Relaxed structures: Ta4WZrC6

In Ta4WZrC6, every Zr atom was replaced by V, Nb or Hf. Each began in the structure of Ta4WZrC6, and the atoms and the lattice relaxed within its symmetry.

Ta4WVC6 (P3m1), held on the lattice of Ta4WZrC6, relaxed in PBE (GPAW):
{"group": "P3m1", "cell": {"a": 3.177, "c": 15.573}, "sites": [["C", "1a", 0, 0, 0.2493], ["C", "1a", 0, 0, 0.7467], ["C", "1b", "1/3", "2/3", 0.4212], ["C", "1b", "1/3", "2/3", 0.9145], ["C", "1c", "2/3", "1/3", 0.079], ["C", "1c", "2/3", "1/3", 0.59], ["Ta", "1a", 0, 0, 0.508], ["Ta", "1b", "1/3", "2/3", 0.1656], ["Ta", "1c", "2/3", "1/3", 0.3342], ["Ta", "1c", "2/3", "1/3", 0.8283], ["V", "1b", "1/3", "2/3", 0.6669], ["W", "1a", 0, 0, 0.9963]]}
